Relaxed structures: PbPdCo2O4

A uniaxial stress strained PbPdCo2O4 along [010]. Positive strain is tensile. Indices refer to the conventional cell of the ordered crystal (P2/m). On the hexagonal axes of the simpler crystal in which Pd and Pb aren't told apart, [010] is of the type <11-20>. The atoms and the rest of the lattice relaxed, so that the only stress is the imposed one.

PbPdCo2O4 (P2/m), -1.5% uniaxial strain along [010], relaxed in PBEsol (VASP):
{"group": "P2/m", "cell": {"a": 4.899, "b": 2.871, "c": 6.57, "beta": 104.16}, "sites": [["Co", "1f", 0, 0.5, 0.5], ["Co", "1g", 0.5, 0, 0.5], ["O", "2m", 0.122, 0, 0.3618], ["O", "2n", 0.3882, 0.5, 0.6578], ["Pb", "1a", 0, 0, 0], ["Pd", "1e", 0.5, 0.5, 0]]}

PbPdCo2O4 (P2/m), -0.75% uniaxial strain along [010], relaxed in PBEsol (VASP):
{"group": "P2/m", "cell": {"a": 4.886, "b": 2.893, "c": 6.56, "beta": 104.12}, "sites": [["Co", "1f", 0, 0.5, 0.5], ["Co", "1g", 0.5, 0, 0.5], ["O", "2m", 0.1215, 0, 0.3621], ["O", "2n", 0.3887, 0.5, 0.6577], ["Pb", "1a", 0, 0, 0], ["Pd", "1e", 0.5, 0.5, 0]]}

PbPdCo2O4 (P2/m), +0.75% uniaxial strain along [010], relaxed in PBEsol (VASP):
{"group": "P2/m", "cell": {"a": 4.862, "b": 2.936, "c": 6.541, "beta": 104.04}, "sites": [["Co", "1f", 0, 0.5, 0.5], ["Co", "1g", 0.5, 0, 0.5], ["O", "2m", 0.1205, 0, 0.3627], ["O", "2n", 0.3898, 0.5, 0.6574], ["Pb", "1a", 0, 0, 0], ["Pd", "1e", 0.5, 0.5, 0]]}

PbPdCo2O4 (P2/m), +1.5% uniaxial strain along [010], relaxed in PBEsol (VASP):
{"group": "P2/m", "cell": {"a": 4.85, "b": 2.958, "c": 6.531, "beta": 104.01}, "sites": [["Co", "1f", 0, 0.5, 0.5], ["Co", "1g", 0.5, 0, 0.5], ["O", "2m", 0.12, 0, 0.363], ["O", "2n", 0.3903, 0.5, 0.6574], ["Pb", "1a", 0, 0, 0], ["Pd", "1e", 0.5, 0.5, 0]]}

PbPdCo2O4 (P2/m), +1.5% uniaxial strain along [010], other dimensions held, relaxed in PBEsol (VASP):
{"group": "P2/m", "cell": {"a": 4.874, "b": 2.958, "c": 6.551, "beta": 104.08}, "sites": [["Co", "1f", 0, 0.5, 0.5], ["Co", "1g", 0.5, 0, 0.5], ["O", "2m", 0.1206, 0, 0.3635], ["O", "2n", 0.3899, 0.5, 0.6569], ["Pb", "1a", 0, 0, 0], ["Pd", "1e", 0.5, 0.5, 0]]}
